Relaxed structures: TaIrSi

In TaIrSi, one Ir atom in 16 was replaced by Ru or Os. All runs used one cell of 48 atoms, in which the atoms and the lattice relaxed.

TaIrSi (F-43m), relaxed in SG4 (VASP):
{"group": "F-43m", "cell": {"a": 5.895}, "sites": [["Ir", "4d", 0.25, 0.25, 0.75], ["Si", "4b", 0, 0, 0.5], ["Ta", "4a", 0, 0, 0]]}

TaIrSi (F-43m), relaxed in r2SCAN+SOC (our DFT code):
{"group": "F-43m", "cell": {"a": 5.915}, "sites": [["Ir", "4d", 0.25, 0.25, 0.75], ["Si", "4b", 0, 0, 0.5], ["Ta", "4a", 0, 0, 0]]}

Ru substituting for Ir in TaIrSi (F-43m), 1 in 16, relaxed in r2SCAN (our DFT code):
{"group": "I-43m", "cell": {"a": 11.832}, "sites": [["Ir", "6b", 0, 0, 0.5], ["Ir", "24g", 0.0002, 0.2503, 0.2503], ["Ru", "2a", 0, 0, 0], ["Si", "8c", 0.1233, 0.1233, 0.1233], ["Si", "24g", 0.1247, 0.1247, 0.6251], ["Ta", "8c", 0.1241, 0.1241, 0.8759], ["Ta", "24g", 0.125, 0.3748, 0.6252]]}

Ru substituting for Ir in TaIrSi (F-43m), 1 in 16, relaxed in PBEsol (our DFT code):
{"group": "I-43m", "cell": {"a": 11.789}, "sites": [["Ir", "6b", 0, 0, 0.5], ["Ir", "24g", 0.0001, 0.2502, 0.2502], ["Ru", "2a", 0, 0, 0], ["Si", "8c", 0.1235, 0.1235, 0.1235], ["Si", "24g", 0.1248, 0.1248, 0.6251], ["Ta", "8c", 0.1241, 0.1241, 0.8759], ["Ta", "24g", 0.125, 0.3748, 0.6252]]}

Ru substituting for Ir in TaIrSi (F-43m), 1 in 16, relaxed in SG4 (VASP):
{"group": "I-43m", "cell": {"a": 11.786}, "sites": [["Ir", "6b", 0, 0, 0.5], ["Ir", "24g", 0.0001, 0.2502, 0.2502], ["Ru", "2a", 0, 0, 0], ["Si", "8c", 0.1235, 0.1235, 0.1235], ["Si", "24g", 0.1248, 0.1248, 0.6251], ["Ta", "8c", 0.1241, 0.1241, 0.8759], ["Ta", "24g", 0.1251, 0.3748, 0.6252]]}

Ru substituting for Ir in TaIrSi (F-43m), 1 in 16, relaxed in r2SCAN+SOC (our DFT code):
{"group": "I-43m", "cell": {"a": 11.826}, "sites": [["Ir", "6b", 0, 0, 0.5], ["Ir", "24g", 0, 0.2502, 0.2502], ["Ru", "2a", 0, 0, 0], ["Si", "8c", 0.1238, 0.1238, 0.1238], ["Si", "24g", 0.1249, 0.1249, 0.6251], ["Ta", "8c", 0.124, 0.124, 0.876], ["Ta", "24g", 0.1251, 0.1251, 0.3749]]}

Os substituting for Ir in TaIrSi (F-43m), 1 in 16, relaxed in r2SCAN (our DFT code):
{"group": "I-43m", "cell": {"a": 11.838}, "sites": [["Ir", "6b", 0, 0, 0.5], ["Ir", "24g", 0.0005, 0.2505, 0.2505], ["Os", "2a", 0, 0, 0], ["Si", "8c", 0.1231, 0.1231, 0.1231], ["Si", "24g", 0.1246, 0.1246, 0.625], ["Ta", "8c", 0.1251, 0.1251, 0.8749], ["Ta", "24g", 0.125, 0.3748, 0.6252]]}

Os substituting for Ir in TaIrSi (F-43m), 1 in 16, relaxed in PBEsol (our DFT code):
{"group": "I-43m", "cell": {"a": 11.796}, "sites": [["Ir", "6b", 0, 0, 0.5], ["Ir", "24g", 0.0005, 0.2505, 0.2505], ["Os", "2a", 0, 0, 0], ["Si", "8c", 0.1232, 0.1232, 0.1232], ["Si", "24g", 0.1246, 0.1246, 0.6251], ["Ta", "8c", 0.1251, 0.1251, 0.8749], ["Ta", "24g", 0.125, 0.3748, 0.6252]]}

Os substituting for Ir in TaIrSi (F-43m), 1 in 16, relaxed in SG4 (VASP):
{"group": "I-43m", "cell": {"a": 11.792}, "sites": [["Ir", "6b", 0, 0, 0.5], ["Ir", "24g", 0.0005, 0.2505, 0.2505], ["Os", "2a", 0, 0, 0], ["Si", "8c", 0.1233, 0.1233, 0.1233], ["Si", "24g", 0.1246, 0.1246, 0.6251], ["Ta", "8c", 0.1252, 0.1252, 0.8749], ["Ta", "24g", 0.125, 0.3748, 0.6252]]}

Os substituting for Ir in TaIrSi (F-43m), 1 in 16, relaxed in r2SCAN+SOC (our DFT code):
{"group": "I-43m", "cell": {"a": 11.832}, "sites": [["Ir", "6b", 0, 0, 0.5], ["Ir", "24g", 0.0004, 0.2505, 0.2505], ["Os", "2a", 0, 0, 0], ["Si", "8c", 0.1233, 0.1233, 0.1233], ["Si", "24g", 0.1247, 0.1247, 0.625], ["Ta", "8c", 0.1251, 0.1251, 0.8749], ["Ta", "24g", 0.1251, 0.3748, 0.6252]]}
